Relaxed structures: Ti2Sn

One point defect at a time was put into Ti2Sn: Ti-on-Sn antisite; O interstitial. The perfect cell has 27 atoms. Its lattice was held, and the atoms relaxed.

Ti2Sn (I4/mmm), relaxed in r2SCAN+D3(BJ):
{"group": "I4/mmm", "cell": {"a": 3.446, "c": 9.025}, "sites": [["Sn", "2a", 0, 0, 0], ["Ti", "4e", 0, 0, 0.3298]]}

A neutral Ti-on-Sn antisite in Ti2Sn (I4/mmm), 27-atom cell, relaxed in r2SCAN:
{"group": "I4/mmm", "cell": {"a": 10.412, "c": 9.078}, "sites": [["Sn", "8h", 0.1682, 0.1682, 0.5], ["Sn", "8i", 0, 0.3211, 0], ["Ti", "2a", 0, 0, 0], ["Ti", "4e", 0, 0, 0.3297], ["Ti", "16m", 0.1656, 0.1656, 0.175], ["Ti", "16n", 0, 0.3373, 0.3337]]}

A neutral Ti-on-Sn antisite in Ti2Sn (I4/mmm), 27-atom cell, relaxed in PBEsol:
{"group": "I4/mmm", "cell": {"a": 10.329, "c": 8.993}, "sites": [["Sn", "8h", 0.1684, 0.1684, 0.5], ["Sn", "8i", 0, 0.322, 0], ["Ti", "2a", 0, 0, 0], ["Ti", "4e", 0, 0, 0.3299], ["Ti", "16m", 0.1654, 0.1654, 0.175], ["Ti", "16n", 0, 0.3371, 0.3334]]}

A neutral Ti-on-Sn antisite in Ti2Sn (I4/mmm), 27-atom cell, relaxed in r2SCAN+D3(BJ):
{"group": "I4/mmm", "cell": {"a": 10.339, "c": 9.025}, "sites": [["Sn", "8h", 0.1683, 0.1683, 0.5], ["Sn", "8i", 0, 0.3213, 0], ["Ti", "2a", 0, 0, 0], ["Ti", "4e", 0, 0, 0.3299], ["Ti", "16m", 0.1655, 0.1655, 0.1751], ["Ti", "16n", 0, 0.3373, 0.3337]]}

A neutral O interstitial in Ti2Sn (I4/mmm), 27-atom cell, relaxed in r2SCAN:
{"group": "I-4m2", "cell": {"a": 10.412, "c": 9.078}, "sites": [["O", "2a", 0, 0, 0], ["Sn", "2d", 0, 0.5, 0.75], ["Sn", "8h", 0.1678, 0.3322, 0.25], ["Sn", "8i", 0, 0.1746, 0.7373], ["Ti", "4f", 0, 0.5, 0.0813], ["Ti", "8i", 0, 0.1674, 0.4172], ["Ti", "8i", 0, 0.1711, 0.0856], ["Ti", "16j", 0.1624, 0.3301, 0.9228]]}

A neutral O interstitial in Ti2Sn (I4/mmm), 27-atom cell, relaxed in PBEsol:
{"group": "I-4m2", "cell": {"a": 10.329, "c": 8.993}, "sites": [["O", "2a", 0, 0, 0], ["Sn", "2d", 0, 0.5, 0.75], ["Sn", "8h", 0.1679, 0.3321, 0.25], ["Sn", "8i", 0, 0.1738, 0.7387], ["Ti", "4f", 0, 0.5, 0.081], ["Ti", "8i", 0, 0.1674, 0.4178], ["Ti", "8i", 0, 0.1718, 0.0851], ["Ti", "16j", 0.1628, 0.3305, 0.923]]}

A neutral O interstitial in Ti2Sn (I4/mmm), 27-atom cell, relaxed in r2SCAN+D3(BJ):
{"group": "I-4m2", "cell": {"a": 10.339, "c": 9.025}, "sites": [["O", "2a", 0, 0, 0], ["Sn", "2d", 0, 0.5, 0.75], ["Sn", "8h", 0.1678, 0.3322, 0.25], ["Sn", "8i", 0, 0.1743, 0.738], ["Ti", "4f", 0, 0.5, 0.0813], ["Ti", "8i", 0, 0.1673, 0.4174], ["Ti", "8i", 0, 0.1717, 0.0855], ["Ti", "16j", 0.1626, 0.3303, 0.9227]]}
